Relaxed structures: Mo2SeTe3

The amount of As in Mo2SeTe3 was varied, by putting it in place of one Te atom (site 1 of 3) in cells of 24 and 12 atoms. In each cell the atoms and the lattice relaxed.

As substituting for Te (site 1 of 3) in Mo2SeTe3 (P21/m), 8.33% As, relaxed in rev-vdW-DF2 (VASP):
24
Lattice="-6.0128 3.4706 0.0139 6.0128 3.4706 -0.0139 0.0421 -3.4706 -13.6036" pbc="T T T"
Te 0.562 -0.869 -11.884
Te -2.461 0.868 -11.938
Te 3.558 0.868 -11.94
Te 0.562 2.605 -11.884
Mo 2.601 -0.872 -10.063
Mo -0.485 0.868 -10.07
Mo 5.539 0.868 -10.069
Mo 2.601 2.607 -10.063
Se 3.569 0.868 -8.463
Se -2.438 0.868 -8.438
Te 0.565 -0.85 -8.245
Te 0.565 2.586 -8.245
Te -0.533 4.338 -5.349
As -0.521 0.868 -5.154
Se -3.529 2.595 -5.154
Se 2.484 2.611 -5.168
Mo -2.52 0.868 -3.569
Mo -5.505 2.635 -3.555
Mo 0.508 2.571 -3.569
Mo -2.57 4.338 -3.565
Te -0.522 4.338 -1.758
Te -0.514 0.868 -1.71
Te -3.512 2.601 -1.687
Te 2.501 2.605 -1.701

As substituting for Te (site 1 of 3) in Mo2SeTe3 (P21/m), 16.7% As, relaxed in rev-vdW-DF2 (VASP):
12
Lattice="0 -3.471 0 -6 0 -0.3803 -1.0372 0 -13.3129" pbc="T T T"
Te -6.639 -0.868 -11.958
Te -3.639 -2.603 -11.835
Mo -4.718 -0.868 -10.015
Mo -1.794 -2.603 -9.823
Se -3.866 -2.603 -8.354
Te -0.853 -0.868 -7.948
As -6.184 -2.603 -5.517
Se -3.173 -0.868 -5.372
Mo -5.266 -0.868 -3.926
Mo -2.298 -2.603 -3.731
Te -3.394 -0.868 -1.916
Te -0.398 -2.603 -1.763
